Relaxed structures: Ba2Ag4Sn3Bi

In Ba2Ag4Sn3Bi, one Sn atom in 12 (4-fold site) was replaced by In or Sb. All runs used one cell of 40 atoms, in which the atoms and the lattice relaxed.

Ba2Ag4Sn3Bi (P-4m2), relaxed in r2SCAN+SOC:
{"group": "P-4m2", "cell": {"a": 4.879, "c": 11.569}, "sites": [["Ag", "1a", 0, 0, 0], ["Ag", "1b", 0.5, 0.5, 0], ["Ag", "2g", 0, 0.5, 0.3596], ["Ba", "2g", 0, 0.5, 0.76], ["Bi", "1d", 0, 0, 0.5], ["Sn", "1c", 0.5, 0.5, 0.5], ["Sn", "2g", 0, 0.5, 0.1221]]}

Ba2Ag4Sn3Bi (P-4m2), relaxed in HSE06:
{"group": "P-4m2", "cell": {"a": 4.865, "c": 11.704}, "sites": [["Ag", "1a", 0, 0, 0], ["Ag", "1b", 0.5, 0.5, 0], ["Ag", "2g", 0, 0.5, 0.3587], ["Ba", "2g", 0, 0.5, 0.7598], ["Bi", "1d", 0, 0, 0.5], ["Sn", "1c", 0.5, 0.5, 0.5], ["Sn", "2g", 0, 0.5, 0.1223]]}

In substituting for Sn (4-fold site) in Ba2Ag4Sn3Bi (P-4m2), 1 in 12, relaxed in r2SCAN:
{"group": "I-4m2", "cell": {"a": 9.725, "c": 23.295}, "sites": [["Ag", "2a", 0, 0, 0], ["Ag", "2b", 0, 0, 0.5], ["Ag", "4f", 0, 0.5, 0.5005], ["Ag", "8g", 0.2498, 0.2498, 0.5], ["Ag", "8i", 0, 0.2491, 0.3209], ["Ag", "8i", 0, 0.2501, 0.8201], ["Ba", "8i", 0, 0.2482, 0.1196], ["Ba", "8i", 0, 0.25, 0.6207], ["Bi", "8h", 0.2486, 0.2514, 0.25], ["In", "2c", 0, 0.5, 0.25], ["Sn", "2d", 0, 0.5, 0.75], ["Sn", "4e", 0, 0, 0.2497], ["Sn", "8i", 0, 0.2499, 0.9387], ["Sn", "8i", 0, 0.2516, 0.4389]]}

In substituting for Sn (4-fold site) in Ba2Ag4Sn3Bi (P-4m2), 1 in 12, relaxed in PBEsol:
{"group": "I-4m2", "cell": {"a": 9.604, "c": 22.972}, "sites": [["Ag", "2a", 0, 0, 0], ["Ag", "2b", 0, 0, 0.5], ["Ag", "4f", 0, 0.5, 0.5005], ["Ag", "8g", 0.2499, 0.2499, 0.5], ["Ag", "8i", 0, 0.2489, 0.3206], ["Ag", "8i", 0, 0.2502, 0.8199], ["Ba", "8i", 0, 0.2486, 0.1196], ["Ba", "8i", 0, 0.25, 0.6205], ["Bi", "8h", 0.2487, 0.2513, 0.25], ["In", "2c", 0, 0.5, 0.25], ["Sn", "2d", 0, 0.5, 0.75], ["Sn", "4e", 0, 0, 0.2496], ["Sn", "8i", 0, 0.2497, 0.9385], ["Sn", "8i", 0, 0.2513, 0.4388]]}

In substituting for Sn (4-fold site) in Ba2Ag4Sn3Bi (P-4m2), 1 in 12, relaxed in r2SCAN+SOC:
{"group": "I-4m2", "cell": {"a": 9.739, "c": 23.242}, "sites": [["Ag", "2a", 0, 0, 0], ["Ag", "2b", 0, 0, 0.5], ["Ag", "4f", 0, 0.5, 0.5006], ["Ag", "8g", 0.25, 0.25, 0], ["Ag", "8i", 0, 0.2489, 0.3211], ["Ag", "8i", 0, 0.2501, 0.82], ["Ba", "8i", 0, 0.2483, 0.1193], ["Ba", "8i", 0, 0.2501, 0.6204], ["Bi", "8h", 0.2482, 0.2518, 0.25], ["In", "2c", 0, 0.5, 0.25], ["Sn", "2d", 0, 0.5, 0.75], ["Sn", "4e", 0, 0, 0.2497], ["Sn", "8i", 0, 0.25, 0.9387], ["Sn", "8i", 0, 0.2514, 0.4391]]}

In substituting for Sn (4-fold site) in Ba2Ag4Sn3Bi (P-4m2), 1 in 12, relaxed in HSE06:
{"group": "I-4m2", "cell": {"a": 9.714, "c": 23.507}, "sites": [["Ag", "2a", 0, 0, 0], ["Ag", "2b", 0, 0, 0.5], ["Ag", "4f", 0, 0.5, 0.5005], ["Ag", "8g", 0.2494, 0.2494, 0.5], ["Ag", "8i", 0, 0.2475, 0.3213], ["Ag", "8i", 0, 0.2502, 0.8208], ["Ba", "8i", 0, 0.2479, 0.1192], ["Ba", "8i", 0, 0.2499, 0.6206], ["Bi", "8h", 0.2488, 0.2512, 0.25], ["In", "2c", 0, 0.5, 0.25], ["Sn", "2d", 0, 0.5, 0.75], ["Sn", "4e", 0, 0, 0.2493], ["Sn", "8i", 0, 0.25, 0.9389], ["Sn", "8i", 0, 0.2521, 0.4388]]}

Sb substituting for Sn (4-fold site) in Ba2Ag4Sn3Bi (P-4m2), 1 in 12, relaxed in r2SCAN:
{"group": "I-4m2", "cell": {"a": 9.747, "c": 23.176}, "sites": [["Ag", "2a", 0, 0, 0], ["Ag", "2b", 0, 0, 0.5], ["Ag", "4f", 0, 0.5, 0.0006], ["Ag", "8g", 0.2495, 0.2495, 0.5], ["Ag", "8i", 0, 0.2458, 0.3194], ["Ag", "8i", 0, 0.2515, 0.8208], ["Ba", "8i", 0, 0.2494, 0.6198], ["Ba", "8i", 0, 0.2514, 0.1207], ["Bi", "8h", 0.2482, 0.2518, 0.75], ["Sb", "2c", 0, 0.5, 0.25], ["Sn", "2d", 0, 0.5, 0.75], ["Sn", "4e", 0, 0, 0.2478], ["Sn", "8i", 0, 0.2495, 0.4384], ["Sn", "8i", 0, 0.2501, 0.9393]]}

Sb substituting for Sn (4-fold site) in Ba2Ag4Sn3Bi (P-4m2), 1 in 12, relaxed in PBEsol:
{"group": "I-4m2", "cell": {"a": 9.616, "c": 22.895}, "sites": [["Ag", "2a", 0, 0, 0], ["Ag", "2b", 0, 0, 0.5], ["Ag", "4f", 0, 0.5, 0.0006], ["Ag", "8g", 0.2495, 0.2495, 0.5], ["Ag", "8i", 0, 0.2468, 0.3194], ["Ag", "8i", 0, 0.2514, 0.8207], ["Ba", "8i", 0, 0.2494, 0.6197], ["Ba", "8i", 0, 0.2512, 0.1205], ["Bi", "8h", 0.2486, 0.2514, 0.75], ["Sb", "2c", 0, 0.5, 0.25], ["Sn", "2d", 0, 0.5, 0.75], ["Sn", "4e", 0, 0, 0.248], ["Sn", "8i", 0, 0.2495, 0.4382], ["Sn", "8i", 0, 0.2501, 0.9391]]}

Sb substituting for Sn (4-fold site) in Ba2Ag4Sn3Bi (P-4m2), 1 in 12, relaxed in r2SCAN+SOC:
{"group": "I-4m2", "cell": {"a": 9.788, "c": 23.015}, "sites": [["Ag", "2a", 0, 0, 0], ["Ag", "2b", 0, 0, 0.5], ["Ag", "4f", 0, 0.5, 0.0008], ["Ag", "8g", 0.2494, 0.2494, 0.5], ["Ag", "8i", 0, 0.2467, 0.3189], ["Ag", "8i", 0, 0.2513, 0.8208], ["Ba", "8i", 0, 0.2493, 0.6197], ["Ba", "8i", 0, 0.2516, 0.1209], ["Bi", "8h", 0.2473, 0.2527, 0.75], ["Sb", "2c", 0, 0.5, 0.25], ["Sn", "2d", 0, 0.5, 0.75], ["Sn", "4e", 0, 0, 0.2481], ["Sn", "8i", 0, 0.2495, 0.4384], ["Sn", "8i", 0, 0.2502, 0.9396]]}

Sb substituting for Sn (4-fold site) in Ba2Ag4Sn3Bi (P-4m2), 1 in 12, relaxed in HSE06:
{"group": "I-4m2", "cell": {"a": 9.728, "c": 23.394}, "sites": [["Ag", "2a", 0, 0, 0], ["Ag", "2b", 0, 0, 0.5], ["Ag", "4f", 0, 0.5, 0.0005], ["Ag", "8g", 0.2495, 0.2495, 0.5], ["Ag", "8i", 0, 0.2467, 0.32], ["Ag", "8i", 0, 0.2515, 0.8214], ["Ba", "8i", 0, 0.2493, 0.6196], ["Ba", "8i", 0, 0.2514, 0.1206], ["Bi", "8h", 0.2484, 0.2516, 0.75], ["Sb", "2c", 0, 0.5, 0.25], ["Sn", "2d", 0, 0.5, 0.75], ["Sn", "4e", 0, 0, 0.2479], ["Sn", "8i", 0, 0.2495, 0.4383], ["Sn", "8i", 0, 0.25, 0.9392]]}
